Relaxed structures: ZrTiCu

The outermost plane of Cu on both faces of a (110) film of ZrTiCu was replaced by Li, Ag or Au. The film has 12 atoms in its cell. They relaxed, at the in-plane lattice that an earlier step gave it.

A (110) film of ZrTiCu, about 9 Å thick, relaxed in PBEsol:
12
Lattice="4.3143 0 0 -2.1571 5.3937 0 0 0 19.4714" pbc="T T F"
Zr 0 5.37 6.467
Cu 2.157 3.479 6.647
Ti 0 2.072 6.654
Ti 2.157 1.938 8.641
Zr 2.157 5.359 8.61
Cu 0 3.519 8.702
Ti 0 1.938 10.83
Cu 2.157 3.519 10.77
Zr 0 5.359 10.861
Ti 2.157 2.072 12.817
Cu 0 3.479 12.824
Zr 2.157 5.37 13.004

A (110) film of ZrTiCu, about 9 Å thick, with Li for the outermost Cu, spin-polarized, relaxed in PBEsol:
12
Lattice="4.3143 0 0 -2.1571 5.3937 0 0 0 19.5381" pbc="T T F"
Li 2.157 3.571 5.197
Ti 0 1.854 6.521
Zr 0 5.06 6.905
Ti 2.157 2.294 8.164
Zr 0 0.22 8.83
Cu 0 3.344 8.969
Cu 2.157 3.344 10.569
Zr 2.157 0.22 10.708
Ti 0 2.294 11.374
Zr 2.157 5.06 12.633
Ti 2.157 1.854 13.017
Li 0 3.571 14.341

A (110) film of ZrTiCu, about 9 Å thick, with Ag for the outermost Cu, spin-polarized, relaxed in PBEsol:
12
Lattice="4.3143 0 0 -2.1571 5.3937 0 0 0 19.5381" pbc="T T F"
Ag 2.157 3.509 6.392
Zr 2.157 0.072 6.459
Ti 0 1.967 6.669
Ti 2.157 1.943 8.685
Zr 2.157 5.347 8.662
Cu 0 3.505 8.755
Cu 2.157 3.505 10.784
Ti 0 1.943 10.853
Zr 0 5.347 10.876
Ti 2.157 1.967 12.87
Zr 0 0.072 13.079
Ag 0 3.509 13.146

A (110) film of ZrTiCu, about 9 Å thick, with Au for the outermost Cu, spin-polarized, relaxed in PBEsol:
12
Lattice="4.3143 0 0 -2.1571 5.3937 0 0 0 19.5381" pbc="T T F"
Zr 2.157 0.039 6.429
Au 2.157 3.503 6.521
Ti 0 1.995 6.602
Ti 2.157 1.94 8.687
Zr 2.157 5.372 8.662
Cu 0 3.494 8.753
Cu 2.157 3.494 10.785
Ti 0 1.94 10.852
Zr 0 5.372 10.876
Ti 2.157 1.995 12.936
Au 0 3.503 13.017
Zr 0 0.039 13.109
